Relaxed structures: PtPd5As

In PtPd5As, one As atom in 4 was replaced by Al, Si or Ga. All runs used one cell of 28 atoms, in which the atoms and the lattice relaxed.

PtPd5As (P4/mmm), relaxed in HSE06:
{"group": "P4/mmm", "cell": {"a": 3.94, "c": 7.004}, "sites": [["As", "1b", 0, 0, 0.5], ["Pd", "1a", 0, 0, 0], ["Pd", "4i", 0, 0.5, 0.2902], ["Pt", "1c", 0.5, 0.5, 0]]}

Al substituting for As in PtPd5As (P4/mmm), 1 in 4, relaxed in r2SCAN:
{"group": "I4/mmm", "cell": {"a": 7.906, "c": 13.968}, "sites": [["Al", "2a", 0, 0, 0], ["As", "2b", 0, 0, 0.5], ["As", "4c", 0, 0.5, 0], ["Pd", "4d", 0, 0.5, 0.25], ["Pd", "4e", 0, 0, 0.2477], ["Pd", "16n", 0, 0.2493, 0.3936], ["Pd", "16n", 0, 0.2512, 0.106], ["Pt", "8f", 0.25, 0.25, 0.25]]}

Al substituting for As in PtPd5As (P4/mmm), 1 in 4, relaxed in PBEsol:
{"group": "I4/mmm", "cell": {"a": 7.858, "c": 13.839}, "sites": [["Al", "2a", 0, 0, 0], ["As", "2b", 0, 0, 0.5], ["As", "4c", 0, 0.5, 0], ["Pd", "4d", 0, 0.5, 0.25], ["Pd", "4e", 0, 0, 0.2479], ["Pd", "16n", 0, 0.2493, 0.3933], ["Pd", "16n", 0, 0.2515, 0.1067], ["Pt", "8f", 0.25, 0.25, 0.25]]}

Al substituting for As in PtPd5As (P4/mmm), 1 in 4, relaxed in HSE06:
{"group": "I4/mmm", "cell": {"a": 7.877, "c": 13.989}, "sites": [["Al", "2a", 0, 0, 0], ["As", "2b", 0, 0, 0.5], ["As", "4c", 0, 0.5, 0], ["Pd", "4d", 0, 0.5, 0.25], ["Pd", "4e", 0, 0, 0.248], ["Pd", "16n", 0, 0.2492, 0.3952], ["Pd", "16n", 0, 0.2519, 0.1049], ["Pt", "8f", 0.25, 0.25, 0.25]]}

Si substituting for As in PtPd5As (P4/mmm), 1 in 4, relaxed in r2SCAN:
{"group": "I4/mmm", "cell": {"a": 7.893, "c": 13.942}, "sites": [["As", "2b", 0, 0, 0.5], ["As", "4c", 0, 0.5, 0], ["Pd", "4d", 0, 0.5, 0.25], ["Pd", "4e", 0, 0, 0.2492], ["Pd", "16n", 0, 0.2467, 0.1038], ["Pd", "16n", 0, 0.2505, 0.3935], ["Pt", "8f", 0.25, 0.25, 0.25], ["Si", "2a", 0, 0, 0]]}

Si substituting for As in PtPd5As (P4/mmm), 1 in 4, relaxed in PBEsol:
{"group": "I4/mmm", "cell": {"a": 7.845, "c": 13.811}, "sites": [["As", "2b", 0, 0, 0.5], ["As", "4c", 0, 0.5, 0], ["Pd", "4d", 0, 0.5, 0.25], ["Pd", "4e", 0, 0, 0.2492], ["Pd", "16n", 0, 0.2471, 0.1045], ["Pd", "16n", 0, 0.2504, 0.3931], ["Pt", "8f", 0.25, 0.25, 0.25], ["Si", "2a", 0, 0, 0]]}

Si substituting for As in PtPd5As (P4/mmm), 1 in 4, relaxed in HSE06:
{"group": "I4/mmm", "cell": {"a": 7.866, "c": 13.951}, "sites": [["As", "2b", 0, 0, 0.5], ["As", "4c", 0, 0.5, 0], ["Pd", "4d", 0, 0.5, 0.25], ["Pd", "4e", 0, 0, 0.2496], ["Pd", "16n", 0, 0.247, 0.1028], ["Pd", "16n", 0, 0.2505, 0.3951], ["Pt", "8f", 0.25, 0.25, 0.25], ["Si", "2a", 0, 0, 0]]}

Ga substituting for As in PtPd5As (P4/mmm), 1 in 4, relaxed in r2SCAN:
{"group": "I4/mmm", "cell": {"a": 7.908, "c": 13.988}, "sites": [["As", "2b", 0, 0, 0.5], ["As", "4c", 0, 0.5, 0], ["Ga", "2a", 0, 0, 0], ["Pd", "4d", 0, 0.5, 0.25], ["Pd", "4e", 0, 0, 0.2483], ["Pd", "16n", 0, 0.2492, 0.3937], ["Pd", "16n", 0, 0.2521, 0.1069], ["Pt", "8f", 0.25, 0.25, 0.25]]}

Ga substituting for As in PtPd5As (P4/mmm), 1 in 4, relaxed in PBEsol:
{"group": "I4/mmm", "cell": {"a": 7.858, "c": 13.859}, "sites": [["As", "2b", 0, 0, 0.5], ["As", "4c", 0, 0.5, 0], ["Ga", "2a", 0, 0, 0], ["Pd", "4d", 0, 0.5, 0.25], ["Pd", "4e", 0, 0, 0.2484], ["Pd", "16n", 0, 0.2492, 0.3934], ["Pd", "16n", 0, 0.2523, 0.1075], ["Pt", "8f", 0.25, 0.25, 0.25]]}

Ga substituting for As in PtPd5As (P4/mmm), 1 in 4, relaxed in HSE06:
{"group": "I4/mmm", "cell": {"a": 7.883, "c": 14.005}, "sites": [["As", "2b", 0, 0, 0.5], ["As", "4c", 0, 0.5, 0], ["Ga", "2a", 0, 0, 0], ["Pd", "4d", 0, 0.5, 0.25], ["Pd", "4e", 0, 0, 0.2485], ["Pd", "16n", 0, 0.249, 0.3953], ["Pd", "16n", 0, 0.2532, 0.1058], ["Pt", "8f", 0.25, 0.25, 0.25]]}
